Relaxed structures: Mn2Cr3FeO8

One point defect at a time was put into Mn2Cr3FeO8: O vacancy (next to 3 Cr and 1 Mn); Cr vacancy; Fe-on-Cr antisite. The perfect cell has 28 atoms. Its lattice was held, and the atoms relaxed.

A neutral O vacancy (next to 3 Cr and 1 Mn) in Mn2Cr3FeO8 (R-3m), 28-atom cell, spin-polarized, relaxed in r2SCAN:
27
Lattice="2.9836 5.1678 0 2.9836 -5.1678 0 0 -3.4452 -9.7054" pbc="T T T"
Mn 2.984 -5.168 -9.058
O 2.984 -7.062 -8.371
O 1.343 -4.221 -8.371
O 4.624 -4.221 -8.371
O 2.984 -1.723 -8.288
Cr 1.481 -2.59 -7.258
Cr 4.487 -2.59 -7.258
Cr 2.984 0.013 -7.258
O 2.984 -3.282 -6.137
O 1.634 -0.943 -6.137
O 4.334 -0.943 -6.137
Mn 2.984 -5.168 -5.493
Fe 2.984 -1.723 -4.847
Mn 2.984 1.723 -4.42
O 1.611 -2.515 -3.57
O 4.356 -2.515 -3.57
O 2.984 -0.138 -3.57
O 2.984 -5.168 -3.448
Cr 2.984 -3.447 -2.436
Cr 1.491 -0.861 -2.436
Cr 4.477 -0.861 -2.436
O 2.984 -1.723 -1.408
O 1.347 0.778 -1.288
O 4.62 0.778 -1.288
O 2.984 3.612 -1.288
Mn 2.984 1.723 -0.636
Fe 0 0 0.001

A neutral O vacancy (next to 3 Cr and 1 Mn) in Mn2Cr3FeO8 (R-3m), 28-atom cell, spin-polarized, relaxed in PBEsol (doubtful):
27
Lattice="2.9559 5.1199 0 2.9559 -5.1199 0 0 -3.4132 -9.5586" pbc="T T T"
Mn 2.956 -5.12 -8.912
O 2.956 -6.974 -8.191
O 1.35 -4.193 -8.191
O 4.562 -4.193 -8.191
O 2.956 -1.707 -8.125
Cr 1.461 -2.569 -7.095
Cr 4.45 -2.569 -7.095
Cr 2.956 0.019 -7.095
O 2.956 -3.219 -5.975
O 1.646 -0.951 -5.975
O 4.265 -0.951 -5.975
Mn 2.956 -5.12 -5.423
Fe 2.956 -1.707 -4.772
Mn 2.956 1.707 -4.431
O 1.621 -2.478 -3.589
O 4.291 -2.478 -3.589
O 2.956 -0.165 -3.589
O 2.956 -5.12 -3.432
Cr 2.956 -3.408 -2.441
Cr 1.482 -0.856 -2.441
Cr 4.43 -0.856 -2.441
O 2.956 -1.707 -1.401
O 1.358 0.784 -1.3
O 4.554 0.784 -1.3
O 2.956 3.552 -1.3
Mn 2.956 1.707 -0.621
Fe 2.956 -5.12 -0.005

A neutral O vacancy (next to 3 Cr and 1 Mn) in Mn2Cr3FeO8 (R-3m), 28-atom cell, spin-polarized, relaxed in r2SCAN+rVV10:
27
Lattice="2.9754 5.1535 0 2.9754 -5.1535 0 0 -3.4357 -9.6772" pbc="T T T"
Fe 0 -3.436 -9.675
Mn 2.975 -5.154 -9.033
O 2.975 -7.04 -8.347
O 1.342 -4.21 -8.347
O 4.609 -4.21 -8.347
O 2.975 -1.718 -8.262
Cr 1.475 -2.584 -7.234
Cr 4.476 -2.584 -7.234
Cr 2.975 0.015 -7.234
O 2.975 -3.274 -6.117
O 1.627 -0.94 -6.117
O 4.323 -0.94 -6.117
Mn 2.975 -5.154 -5.476
Fe 2.975 -1.718 -4.831
Mn 2.975 1.718 -4.425
O 1.602 -2.511 -3.562
O 4.348 -2.511 -3.562
O 2.975 -0.132 -3.562
O 2.975 -5.154 -3.44
Cr 2.975 -3.437 -2.429
Cr 1.486 -0.858 -2.429
Cr 4.464 -0.858 -2.429
O 2.975 -1.718 -1.402
O 1.346 0.777 -1.284
O 4.605 0.777 -1.284
O 2.975 3.6 -1.284
Mn 2.975 1.718 -0.631

A neutral Cr vacancy in Mn2Cr3FeO8 (R-3m), 28-atom cell, spin-polarized, relaxed in r2SCAN:
{"group": "C2/m", "cell": {"a": 10.336, "b": 5.967, "c": 10.299, "beta": 109.54}, "sites": [["Cr", "2a", 0, 0, 0], ["Cr", "4e", 0.25, 0.25, 0], ["Cr", "4f", 0.25, 0.25, 0.5], ["Fe", "4i", 0.2491, 0.5, 0.7467], ["Mn", "4i", 0.0663, 0.5, 0.1959], ["Mn", "4i", 0.0725, 0, 0.6826], ["O", "4i", 0.131, 0, 0.3905], ["O", "4i", 0.131, 0, 0.8945], ["O", "4i", 0.1391, 0.5, 0.8886], ["O", "4i", 0.1514, 0.5, 0.4003], ["O", "8j", 0.1345, 0.2175, 0.1209], ["O", "8j", 0.1585, 0.2729, 0.638]]}

A neutral Cr vacancy in Mn2Cr3FeO8 (R-3m), 28-atom cell, spin-polarized, relaxed in PBEsol:
{"group": "C2/m", "cell": {"a": 10.24, "b": 5.912, "c": 10.15, "beta": 109.65}, "sites": [["Cr", "2d", 0, 0.5, 0.5], ["Cr", "4e", 0.25, 0.25, 0], ["Cr", "4f", 0.25, 0.25, 0.5], ["Fe", "4i", 0.2472, 0, 0.2461], ["Mn", "4i", 0.0669, 0, 0.6944], ["Mn", "4i", 0.0722, 0.5, 0.1792], ["O", "4i", 0.1287, 0.5, 0.8899], ["O", "4i", 0.1302, 0.5, 0.3923], ["O", "4i", 0.1362, 0, 0.3901], ["O", "4i", 0.1494, 0, 0.8976], ["O", "8j", 0.1344, 0.2802, 0.621], ["O", "8j", 0.1552, 0.2328, 0.1361]]}

A neutral Cr vacancy in Mn2Cr3FeO8 (R-3m), 28-atom cell, spin-polarized, relaxed in r2SCAN+rVV10:
{"group": "C2/m", "cell": {"a": 10.307, "b": 5.951, "c": 10.269, "beta": 109.55}, "sites": [["Cr", "2d", 0, 0.5, 0.5], ["Cr", "4e", 0.25, 0.25, 0], ["Cr", "4f", 0.25, 0.25, 0.5], ["Fe", "4i", 0.2488, 0, 0.2466], ["Mn", "4i", 0.0663, 0, 0.696], ["Mn", "4i", 0.072, 0.5, 0.1824], ["O", "4i", 0.1309, 0.5, 0.3941], ["O", "4i", 0.1312, 0.5, 0.8901], ["O", "4i", 0.139, 0, 0.3885], ["O", "4i", 0.1506, 0, 0.9003], ["O", "8j", 0.1345, 0.2822, 0.6211], ["O", "8j", 0.1578, 0.2274, 0.1376]]}

A neutral Fe-on-Cr antisite in Mn2Cr3FeO8 (R-3m), 28-atom cell, spin-polarized, relaxed in r2SCAN:
{"group": "C2/m", "cell": {"a": 10.336, "b": 5.967, "c": 10.299, "beta": 109.54}, "sites": [["Cr", "2a", 0, 0, 0], ["Cr", "4e", 0.25, 0.25, 0], ["Cr", "4f", 0.25, 0.25, 0.5], ["Fe", "2d", 0, 0.5, 0.5], ["Fe", "4i", 0.2498, 0.5, 0.7501], ["Mn", "4i", 0.0626, 0, 0.6856], ["Mn", "4i", 0.0627, 0.5, 0.1847], ["O", "4i", 0.1317, 0, 0.895], ["O", "4i", 0.1331, 0.5, 0.3927], ["O", "4i", 0.1431, 0.5, 0.8833], ["O", "4i", 0.1433, 0, 0.3835], ["O", "8j", 0.1299, 0.2261, 0.1162], ["O", "8j", 0.1319, 0.2694, 0.6188]]}

A neutral Fe-on-Cr antisite in Mn2Cr3FeO8 (R-3m), 28-atom cell, spin-polarized, relaxed in PBEsol:
{"group": "C2/m", "cell": {"a": 10.24, "b": 5.912, "c": 10.15, "beta": 109.65}, "sites": [["Cr", "2d", 0, 0.5, 0.5], ["Cr", "4e", 0.25, 0.25, 0], ["Cr", "4f", 0.25, 0.25, 0.5], ["Fe", "2a", 0, 0, 0], ["Fe", "4i", 0.2479, 0, 0.2489], ["Mn", "4i", 0.0623, 0.5, 0.1832], ["Mn", "4i", 0.063, 0, 0.6825], ["O", "4i", 0.1311, 0.5, 0.3933], ["O", "4i", 0.1333, 0, 0.8898], ["O", "4i", 0.1401, 0, 0.3838], ["O", "4i", 0.1408, 0.5, 0.8837], ["O", "8j", 0.1287, 0.2706, 0.6158], ["O", "8j", 0.1314, 0.2381, 0.1195]]}

A neutral Fe-on-Cr antisite in Mn2Cr3FeO8 (R-3m), 28-atom cell, spin-polarized, relaxed in r2SCAN+rVV10:
{"group": "C2/m", "cell": {"a": 10.307, "b": 5.951, "c": 10.269, "beta": 109.55}, "sites": [["Cr", "2d", 0, 0.5, 0.5], ["Cr", "4e", 0.25, 0.25, 0], ["Cr", "4f", 0.25, 0.25, 0.5], ["Fe", "2a", 0, 0, 0], ["Fe", "4i", 0.2498, 0, 0.2501], ["Mn", "4i", 0.0626, 0.5, 0.1856], ["Mn", "4i", 0.0627, 0, 0.6847], ["O", "4i", 0.1316, 0.5, 0.3948], ["O", "4i", 0.1331, 0, 0.8924], ["O", "4i", 0.1428, 0, 0.3833], ["O", "4i", 0.1431, 0.5, 0.8834], ["O", "8j", 0.1298, 0.2736, 0.6163], ["O", "8j", 0.1318, 0.231, 0.1189]]}
